Relaxed structures: Hf2Al

Superlattices of Hf2Al and Zr2Al were built with (001) interfaces. Each has n planes of Hf and then n of Zr, and n was varied. Indices refer to the conventional cell of the ordered crystal (Cmcm). On the hexagonal axes of the simpler crystal in which Al and Hf aren't told apart, (001) is of the type {0001}. Each stands free: its atoms and lattice relaxed, so the two kinds of layer share one in-plane lattice. The two pure crystals are given unstrained, in the same structure.

Hf2Al (Cmcm), relaxed in r2SCAN:
{"group": "Cmcm", "cell": {"a": 3.186, "b": 15.213, "c": 4.932}, "sites": [["Al", "4c", 0, 0.394, 0.75], ["Hf", "4c", 0, 0.0647, 0.75], ["Hf", "4c", 0, 0.2673, 0.25]]}

Hf2Al (Cmcm), relaxed in HSE06:
{"group": "Cmcm", "cell": {"a": 3.201, "b": 15.257, "c": 4.956}, "sites": [["Al", "4c", 0, 0.3934, 0.75], ["Hf", "4c", 0, 0.0648, 0.75], ["Hf", "4c", 0, 0.2679, 0.25]]}

HfZrAl (Amm2), 1 + 1 superlattice, relaxed in PBEsol:
{"group": "Amm2", "cell": {"a": 4.94, "b": 3.144, "c": 15.256}, "sites": [["Al", "2a", 0, 0, 0.3945], ["Al", "2b", 0.5, 0, 0.605], ["Hf", "2a", 0, 0, 0.0648], ["Hf", "2a", 0, 0, 0.7325], ["Zr", "2b", 0.5, 0, 0.2663], ["Zr", "2b", 0.5, 0, 0.9369]]}

HfZrAl (Amm2), 1 + 1 superlattice, relaxed in HSE06:
{"group": "Amm2", "cell": {"a": 4.976, "b": 3.217, "c": 15.331}, "sites": [["Al", "2a", 0, 0, 0.3931], ["Al", "2b", 0.5, 0, 0.607], ["Hf", "2a", 0, 0, 0.0649], ["Hf", "2a", 0, 0, 0.7317], ["Zr", "2b", 0.5, 0, 0.2675], ["Zr", "2b", 0.5, 0, 0.9359]]}

HfZrAl (C2/m), 2 + 2 superlattice, relaxed in PBEsol:
{"group": "C2/m", "cell": {"a": 15.235, "b": 3.155, "c": 9.857, "beta": 90.01}, "sites": [["Al", "4i", 0.1044, 0.5, 0.3729], ["Al", "4i", 0.1066, 0.5, 0.8768], ["Hf", "4i", 0.0635, 0, 0.1242], ["Hf", "4i", 0.2314, 0.5, 0.1245], ["Zr", "4i", 0.0644, 0, 0.6255], ["Zr", "4i", 0.2341, 0.5, 0.6253]]}

HfZrAl (C2/m), 2 + 2 superlattice, relaxed in HSE06:
{"group": "C2/m", "cell": {"a": 15.314, "b": 3.228, "c": 9.924, "beta": 90.04}, "sites": [["Al", "4i", 0.107, 0.5, 0.1239], ["Al", "4i", 0.107, 0.5, 0.6263], ["Hf", "4i", 0.0649, 0, 0.8758], ["Hf", "4i", 0.2317, 0.5, 0.8753], ["Zr", "4i", 0.0645, 0, 0.3742], ["Zr", "4i", 0.2325, 0.5, 0.3748]]}

Zr2Al (Cmcm), relaxed in r2SCAN:
{"group": "Cmcm", "cell": {"a": 3.215, "b": 15.446, "c": 4.996}, "sites": [["Al", "4c", 0, 0.3944, 0.75], ["Zr", "4c", 0, 0.0644, 0.75], ["Zr", "4c", 0, 0.266, 0.25]]}

Zr2Al (Cmcm), relaxed in PBEsol:
{"group": "Cmcm", "cell": {"a": 3.153, "b": 15.359, "c": 4.958}, "sites": [["Al", "4c", 0, 0.395, 0.75], ["Zr", "4c", 0, 0.0639, 0.75], ["Zr", "4c", 0, 0.266, 0.25]]}

Zr2Al (Cmcm), relaxed in HSE06:
{"group": "Cmcm", "cell": {"a": 3.233, "b": 15.403, "c": 4.989}, "sites": [["Al", "4c", 0, 0.393, 0.75], ["Zr", "4c", 0, 0.0644, 0.75], ["Zr", "4c", 0, 0.2675, 0.25]]}
